Relaxed structures: Sn4Ge3Si3

Biaxial strain was applied to Sn4Ge3Si3 in the (001) plane. Positive strain is tensile. Indices refer to the conventional cell of the ordered crystal (Imm2). The atoms and the rest of the lattice relaxed, so that the only stress is the imposed one.

Sn4Ge3Si3 (Imm2), relaxed in MS2 (VASP):
{"group": "Imm2", "cell": {"a": 4.186, "b": 4.214, "c": 29.906}, "sites": [["Ge", "2a", 0, 0, 0.2542], ["Ge", "2b", 0, 0.5, 0.1033], ["Ge", "2b", 0, 0.5, 0.7081], ["Si", "2a", 0, 0, 0.8395], ["Si", "2b", 0, 0.5, 0.2979], ["Si", "2b", 0, 0.5, 0.5001], ["Sn", "2a", 0, 0, 0.0512], ["Sn", "2a", 0, 0, 0.4499], ["Sn", "2a", 0, 0, 0.6558], ["Sn", "2b", 0, 0.5, 0.8901]]}

Sn4Ge3Si3 (Imm2), -1.5% biaxial strain in the (001) plane, relaxed in r2SCAN (VASP):
{"group": "Imm2", "cell": {"a": 4.134, "b": 4.155, "c": 30.269}, "sites": [["Ge", "2a", 0, 0, 0.1033], ["Ge", "2a", 0, 0, 0.7082], ["Ge", "2b", 0, 0.5, 0.254], ["Si", "2a", 0, 0, 0.2978], ["Si", "2a", 0, 0, 0.5002], ["Si", "2b", 0, 0.5, 0.8395], ["Sn", "2a", 0, 0, 0.8899], ["Sn", "2b", 0, 0.5, 0.0511], ["Sn", "2b", 0, 0.5, 0.4502], ["Sn", "2b", 0, 0.5, 0.6557]]}

Sn4Ge3Si3 (Imm2), -1.5% biaxial strain in the (001) plane, relaxed in PBEsol (VASP):
{"group": "Imm2", "cell": {"a": 4.12, "b": 4.154, "c": 30.195}, "sites": [["Ge", "2a", 0, 0, 0.2543], ["Ge", "2b", 0, 0.5, 0.1034], ["Ge", "2b", 0, 0.5, 0.7084], ["Si", "2a", 0, 0, 0.8393], ["Si", "2b", 0, 0.5, 0.2977], ["Si", "2b", 0, 0.5, 0.5], ["Sn", "2a", 0, 0, 0.0512], ["Sn", "2a", 0, 0, 0.4502], ["Sn", "2a", 0, 0, 0.6561], ["Sn", "2b", 0, 0.5, 0.8895]]}

Sn4Ge3Si3 (Imm2), -1.5% biaxial strain in the (001) plane, relaxed in LDA (CP2K):
{"group": "Imm2", "cell": {"a": 4.074, "b": 4.093, "c": 29.691}, "sites": [["Ge", "2a", 0, 0, 0.2538], ["Ge", "2b", 0, 0.5, 0.1032], ["Ge", "2b", 0, 0.5, 0.7078], ["Si", "2a", 0, 0, 0.84], ["Si", "2b", 0, 0.5, 0.2978], ["Si", "2b", 0, 0.5, 0.5001], ["Sn", "2a", 0, 0, 0.0511], ["Sn", "2a", 0, 0, 0.45], ["Sn", "2a", 0, 0, 0.6556], ["Sn", "2b", 0, 0.5, 0.8905]]}

Sn4Ge3Si3 (Imm2), -3% biaxial strain in the (001) plane, relaxed in r2SCAN (VASP):
{"group": "Imm2", "cell": {"a": 4.071, "b": 4.092, "c": 30.64}, "sites": [["Ge", "2a", 0, 0, 0.2539], ["Ge", "2b", 0, 0.5, 0.1033], ["Ge", "2b", 0, 0.5, 0.7082], ["Si", "2a", 0, 0, 0.8396], ["Si", "2b", 0, 0.5, 0.2978], ["Si", "2b", 0, 0.5, 0.5002], ["Sn", "2a", 0, 0, 0.0511], ["Sn", "2a", 0, 0, 0.4503], ["Sn", "2a", 0, 0, 0.6557], ["Sn", "2b", 0, 0.5, 0.89]]}

Sn4Ge3Si3 (Imm2), -3% biaxial strain in the (001) plane, relaxed in PBEsol (VASP):
{"group": "Imm2", "cell": {"a": 4.057, "b": 4.091, "c": 30.637}, "sites": [["Ge", "2a", 0, 0, 0.1034], ["Ge", "2a", 0, 0, 0.7083], ["Ge", "2b", 0, 0.5, 0.2541], ["Si", "2a", 0, 0, 0.2976], ["Si", "2a", 0, 0, 0.5001], ["Si", "2b", 0, 0.5, 0.8393], ["Sn", "2a", 0, 0, 0.8895], ["Sn", "2b", 0, 0.5, 0.0513], ["Sn", "2b", 0, 0.5, 0.4505], ["Sn", "2b", 0, 0.5, 0.656]]}

Sn4Ge3Si3 (Imm2), -3% biaxial strain in the (001) plane, relaxed in LDA (CP2K):
{"group": "Imm2", "cell": {"a": 4.012, "b": 4.031, "c": 30.072}, "sites": [["Ge", "2a", 0, 0, 0.2536], ["Ge", "2b", 0, 0.5, 0.1032], ["Ge", "2b", 0, 0.5, 0.7077], ["Si", "2a", 0, 0, 0.8401], ["Si", "2b", 0, 0.5, 0.2978], ["Si", "2b", 0, 0.5, 0.5002], ["Sn", "2a", 0, 0, 0.0512], ["Sn", "2a", 0, 0, 0.4502], ["Sn", "2a", 0, 0, 0.6555], ["Sn", "2b", 0, 0.5, 0.8906]]}

Sn4Ge3Si3 (Imm2), -4.5% biaxial strain in the (001) plane, relaxed in r2SCAN (VASP):
{"group": "Imm2", "cell": {"a": 4.008, "b": 4.029, "c": 31.043}, "sites": [["Ge", "2a", 0, 0, 0.2538], ["Ge", "2b", 0, 0.5, 0.1034], ["Ge", "2b", 0, 0.5, 0.7081], ["Si", "2a", 0, 0, 0.8395], ["Si", "2b", 0, 0.5, 0.2977], ["Si", "2b", 0, 0.5, 0.5002], ["Sn", "2a", 0, 0, 0.0512], ["Sn", "2a", 0, 0, 0.4505], ["Sn", "2a", 0, 0, 0.6558], ["Sn", "2b", 0, 0.5, 0.8899]]}

Sn4Ge3Si3 (Imm2), -4.5% biaxial strain in the (001) plane, relaxed in PBEsol (VASP):
{"group": "Imm2", "cell": {"a": 3.994, "b": 4.027, "c": 31.145}, "sites": [["Ge", "2a", 0, 0, 0.2538], ["Ge", "2b", 0, 0.5, 0.1035], ["Ge", "2b", 0, 0.5, 0.7081], ["Si", "2a", 0, 0, 0.839], ["Si", "2b", 0, 0.5, 0.2974], ["Si", "2b", 0, 0.5, 0.5004], ["Sn", "2a", 0, 0, 0.0515], ["Sn", "2a", 0, 0, 0.451], ["Sn", "2a", 0, 0, 0.656], ["Sn", "2b", 0, 0.5, 0.8893]]}

Sn4Ge3Si3 (Imm2), -4.5% biaxial strain in the (001) plane, relaxed in MS2 (VASP):
{"group": "Imm2", "cell": {"a": 3.998, "b": 4.024, "c": 31.122}, "sites": [["Ge", "2a", 0, 0, 0.2539], ["Ge", "2b", 0, 0.5, 0.1034], ["Ge", "2b", 0, 0.5, 0.708], ["Si", "2a", 0, 0, 0.8393], ["Si", "2b", 0, 0.5, 0.2978], ["Si", "2b", 0, 0.5, 0.5002], ["Sn", "2a", 0, 0, 0.0513], ["Sn", "2a", 0, 0, 0.4503], ["Sn", "2a", 0, 0, 0.6558], ["Sn", "2b", 0, 0.5, 0.8899]]}

Sn4Ge3Si3 (Imm2), -4.5% biaxial strain in the (001) plane, relaxed in LDA (CP2K):
{"group": "Imm2", "cell": {"a": 3.95, "b": 3.968, "c": 30.486}, "sites": [["Ge", "2a", 0, 0, 0.2534], ["Ge", "2b", 0, 0.5, 0.1033], ["Ge", "2b", 0, 0.5, 0.7076], ["Si", "2a", 0, 0, 0.8399], ["Si", "2b", 0, 0.5, 0.2976], ["Si", "2b", 0, 0.5, 0.5003], ["Sn", "2a", 0, 0, 0.0513], ["Sn", "2a", 0, 0, 0.4505], ["Sn", "2a", 0, 0, 0.6555], ["Sn", "2b", 0, 0.5, 0.8904]]}

Sn4Ge3Si3 (Imm2), -4.5% biaxial strain in the (001) plane, other dimensions held, relaxed in r2SCAN (VASP):
{"group": "Imm2", "cell": {"a": 4.008, "b": 4.029, "c": 29.904}, "sites": [["Ge", "2a", 0, 0, 0.1035], ["Ge", "2a", 0, 0, 0.7084], ["Ge", "2b", 0, 0.5, 0.2541], ["Si", "2a", 0, 0, 0.2977], ["Si", "2a", 0, 0, 0.5002], ["Si", "2b", 0, 0.5, 0.8391], ["Sn", "2a", 0, 0, 0.8896], ["Sn", "2b", 0, 0.5, 0.0512], ["Sn", "2b", 0, 0.5, 0.4502], ["Sn", "2b", 0, 0.5, 0.656]]}

Sn4Ge3Si3 (Imm2), -4.5% biaxial strain in the (001) plane, other dimensions held, relaxed in PBEsol (VASP):
{"group": "Imm2", "cell": {"a": 3.994, "b": 4.027, "c": 29.786}, "sites": [["Ge", "2a", 0, 0, 0.2543], ["Ge", "2b", 0, 0.5, 0.1035], ["Ge", "2b", 0, 0.5, 0.7086], ["Si", "2a", 0, 0, 0.8389], ["Si", "2b", 0, 0.5, 0.2976], ["Si", "2b", 0, 0.5, 0.5], ["Sn", "2a", 0, 0, 0.0513], ["Sn", "2a", 0, 0, 0.4503], ["Sn", "2a", 0, 0, 0.6563], ["Sn", "2b", 0, 0.5, 0.8892]]}

Sn4Ge3Si3 (Imm2), -4.5% biaxial strain in the (001) plane, other dimensions held, relaxed in LDA (CP2K):
{"group": "Imm2", "cell": {"a": 3.95, "b": 3.968, "c": 29.326}, "sites": [["Ge", "2a", 0, 0, 0.2537], ["Ge", "2b", 0, 0.5, 0.1034], ["Ge", "2b", 0, 0.5, 0.7079], ["Si", "2a", 0, 0, 0.8397], ["Si", "2b", 0, 0.5, 0.2977], ["Si", "2b", 0, 0.5, 0.5002], ["Sn", "2a", 0, 0, 0.0513], ["Sn", "2a", 0, 0, 0.4501], ["Sn", "2a", 0, 0, 0.6557], ["Sn", "2b", 0, 0.5, 0.8903]]}
